Relaxed structures: Ge2SiN4

In Ge2SiN4, a fraction x of the Si atoms was replaced by Sn. Every composition used one cell of 14 atoms with 2 of these sites, and the atoms and the lattice relaxed.

Ge2SiN4 (Pm), relaxed in PBEsol (GPAW):
{"group": "Pm", "cell": {"a": 7.94, "b": 3.037, "c": 7.945, "beta": 119.99}, "sites": [["Ge", "1a", 0.7588, 0, 0.1723], ["Ge", "1b", 0.1732, 0.5, 0.4013], ["Ge", "1b", 0.2324, 0.5, 0.8321], ["Ge", "1b", 0.5971, 0.5, 0.7622], ["N", "1a", 0.0257, 0, 0.3208], ["N", "1a", 0.3007, 0, 0.9854], ["N", "1a", 0.6636, 0, 0.3414], ["N", "1a", 0.6853, 0, 0.7005], ["N", "1b", 0.3331, 0.5, 0.6664], ["N", "1b", 0.3447, 0.5, 0.305], ["N", "1b", 0.6835, 0.5, 0.025], ["N", "1b", 0.9624, 0.5, 0.6577], ["Si", "1a", 0.4117, 0, 0.2396], ["Si", "1a", 0.8278, 0, 0.5903]]}

Ge4SnSiN8 (Pm), relaxed in PBEsol (GPAW):
{"group": "Pm", "cell": {"a": 8.154, "b": 3.117, "c": 8.16, "beta": 119.98}, "sites": [["Ge", "1a", 0.5995, 0, 0.7688], ["Ge", "1b", 0.4045, 0.5, 0.2218], ["Ge", "1b", 0.7539, 0.5, 0.1668], ["Ge", "1b", 0.8367, 0.5, 0.5944], ["N", "1a", 0.3284, 0, 0.2845], ["N", "1a", 0.3437, 0, 0.6896], ["N", "1a", 0.7002, 0, 0.0281], ["N", "1a", 0.9865, 0, 0.6799], ["N", "1b", 0.0044, 0.5, 0.3405], ["N", "1b", 0.2986, 0.5, 0.9576], ["N", "1b", 0.6647, 0.5, 0.334], ["N", "1b", 0.6716, 0.5, 0.6948], ["Si", "1a", 0.2375, 0, 0.8295], ["Sn", "1a", 0.17, 0, 0.4097]]}

Ge2SnN4 (Pm), relaxed in PBEsol (GPAW):
{"group": "Pm", "cell": {"a": 8.231, "b": 3.197, "c": 8.266, "beta": 118.45}, "sites": [["Ge", "1a", 0.5987, 0, 0.7604], ["Ge", "1b", 0.4227, 0.5, 0.2568], ["Ge", "1b", 0.7513, 0.5, 0.155], ["Ge", "1b", 0.8263, 0.5, 0.5814], ["N", "1a", 0.3457, 0, 0.6745], ["N", "1a", 0.371, 0, 0.3386], ["N", "1a", 0.674, 0, 0.016], ["N", "1a", 0.9658, 0, 0.6403], ["N", "1b", 0.0051, 0.5, 0.2855], ["N", "1b", 0.284, 0.5, 0.0047], ["N", "1b", 0.6714, 0.5, 0.3295], ["N", "1b", 0.6849, 0.5, 0.7054], ["Sn", "1a", 0.1605, 0, 0.404], ["Sn", "1a", 0.2387, 0, 0.8479]]}
